Relaxed structures: CoGa

In CoGa, one Ga atom in 16 was replaced by Si, In or Pb. All runs used one cell of 32 atoms, in which the atoms and the lattice relaxed.

Si substituting for Ga in CoGa (Pm-3m), 1 in 16, spin-polarized, relaxed in PBEsol:
{"group": "Fm-3m", "cell": {"a": 11.341}, "sites": [["Co", "32f", 0.1217, 0.1217, 0.1217], ["Co", "32f", 0.1257, 0.1257, 0.3743], ["Ga", "4b", 0, 0, 0.5], ["Ga", "8c", 0.25, 0.25, 0.25], ["Ga", "24d", 0, 0.25, 0.25], ["Ga", "24e", 0, 0, 0.2518], ["Si", "4a", 0, 0, 0]]}

Si substituting for Ga in CoGa (Pm-3m), 1 in 16, spin-polarized, relaxed in r2SCAN (doubtful):
{"group": "Fm-3m", "cell": {"a": 11.388}, "sites": [["Co", "32f", 0.121, 0.121, 0.121], ["Co", "32f", 0.1262, 0.1262, 0.3738], ["Ga", "4b", 0, 0, 0.5], ["Ga", "8c", 0.25, 0.25, 0.25], ["Ga", "24d", 0, 0.25, 0.25], ["Ga", "24e", 0, 0, 0.2522], ["Si", "4a", 0, 0, 0]]}

In substituting for Ga in CoGa (Pm-3m), 1 in 16, relaxed in PBEsol:
{"group": "Fm-3m", "cell": {"a": 11.427}, "sites": [["Co", "32f", 0.1246, 0.1246, 0.3754], ["Co", "32f", 0.1286, 0.1286, 0.1286], ["Ga", "4b", 0, 0, 0.5], ["Ga", "8c", 0.25, 0.25, 0.25], ["Ga", "24d", 0, 0.25, 0.25], ["Ga", "24e", 0, 0, 0.2512], ["In", "4a", 0, 0, 0]]}

In substituting for Ga in CoGa (Pm-3m), 1 in 16, relaxed in r2SCAN:
{"group": "Fm-3m", "cell": {"a": 11.446}, "sites": [["Co", "32f", 0.1246, 0.1246, 0.3754], ["Co", "32f", 0.1285, 0.1285, 0.1285], ["Ga", "4b", 0, 0, 0.5], ["Ga", "8c", 0.25, 0.25, 0.25], ["Ga", "24d", 0, 0.25, 0.25], ["Ga", "24e", 0, 0, 0.2514], ["In", "4a", 0, 0, 0]]}

Pb substituting for Ga in CoGa (Pm-3m), 1 in 16, spin-polarized, relaxed in PBEsol:
{"group": "Fm-3m", "cell": {"a": 11.468}, "sites": [["Co", "32f", 0.1249, 0.1249, 0.3751], ["Co", "32f", 0.1288, 0.1288, 0.1288], ["Ga", "4b", 0, 0, 0.5], ["Ga", "8c", 0.25, 0.25, 0.25], ["Ga", "24d", 0, 0.25, 0.25], ["Ga", "24e", 0, 0, 0.2548], ["Pb", "4a", 0, 0, 0]]}

Pb substituting for Ga in CoGa (Pm-3m), 1 in 16, spin-polarized, relaxed in r2SCAN (doubtful):
{"group": "Fm-3m", "cell": {"a": 11.526}, "sites": [["Co", "32f", 0.1242, 0.1242, 0.3758], ["Co", "32f", 0.1295, 0.1295, 0.1295], ["Ga", "4b", 0, 0, 0.5], ["Ga", "8c", 0.25, 0.25, 0.25], ["Ga", "24d", 0, 0.25, 0.25], ["Ga", "24e", 0, 0, 0.2546], ["Pb", "4a", 0, 0, 0]]}
